Crystal record: BaCaPb2Ti4O12 (Amm2)

BaCaPb2Ti4O12 was derived from SrPbTi2O6 (Pmm2; itself made from PbTiO3 by substitution) by replacing Sr by Ba, then replacing 50% of the Ba by Ca in an ordered pattern.

Method
Structure relaxed by PBE in the program VASP. Also run on that structure: the hybrid PBE0 (VASP).

Computing times, on virtual CPUs of a shared server
Method | k-points | One run
PBE (VASP) | 4×4×3 | 4.3 min on 2 CPUs
SCAN (VASP) | 4×4×3 | 3.2 min on 6 CPUs
PBE0 (VASP) | 2×2×2 | 6.4 min on 8 CPUs
One run is the wall time to compute the 20-atom cell from scratch, at fixed geometry with those k-points, plus any analysis of its bands, orbitals and charges, which differs between methods.

Spin-orbit coupling is left out of the properties listed below, though the crystal holds Pb. A static permittivity above about 25 can be sensitive to the pseudopotentials for Ba and Ti. Programs then differ by 10 to 40%, and two that agree can share an error.

Structure
The crystal is orthorhombic (Amm2). Its primitive cell in extended XYZ format, in Å:
20
Lattice="-3.8304 0 -4.6898 3.8304 0 -4.6898 0 -7.6753 0" pbc="T T T"
O 1.884 0 -6.979
O -1.884 0 -6.979
O 0 -5.772 -7.175
O 0 -5.747 -2.157
O -1.675 -5.929 -4.539
O 1.675 -5.929 -4.539
O 1.946 -3.838 -6.982
O -1.946 -3.838 -6.982
O 0 -1.903 -7.175
O 0 -1.928 -2.157
O -1.675 -1.746 -4.539
O 1.675 -1.746 -4.539
Ti -1.858 -5.801 -2.794
Ti 1.858 -5.801 -2.794
Ti -1.858 -1.874 -2.794
Ti 1.858 -1.874 -2.794
Ca 0 0 -5.518
Ba 0 0 -0.312
Pb 0 -3.838 -5.496
Pb 0 -3.838 -0.738

Properties
Band gap (eV): PBE gives 2.22, PBE0 gives 4.56
Formation energy (eV/atom): PBE gives −2.740
Volume per atom (Å³): PBE gives 13.79
Mean static permittivity: PBE gives 28.7

In PBE the gap is direct in this ordered cell; the valence edge is mainly O p; the conduction edge is mainly Ti d. SCAN in the program VASP disagrees on the volume per atom, giving 12.80 Å³. Local-orbital PBE+U in the program SIESTA has no result, as it relaxes the crystal to another structure.

Stability
At 0 K, PBE finds no imaginary vibration at the zone centre.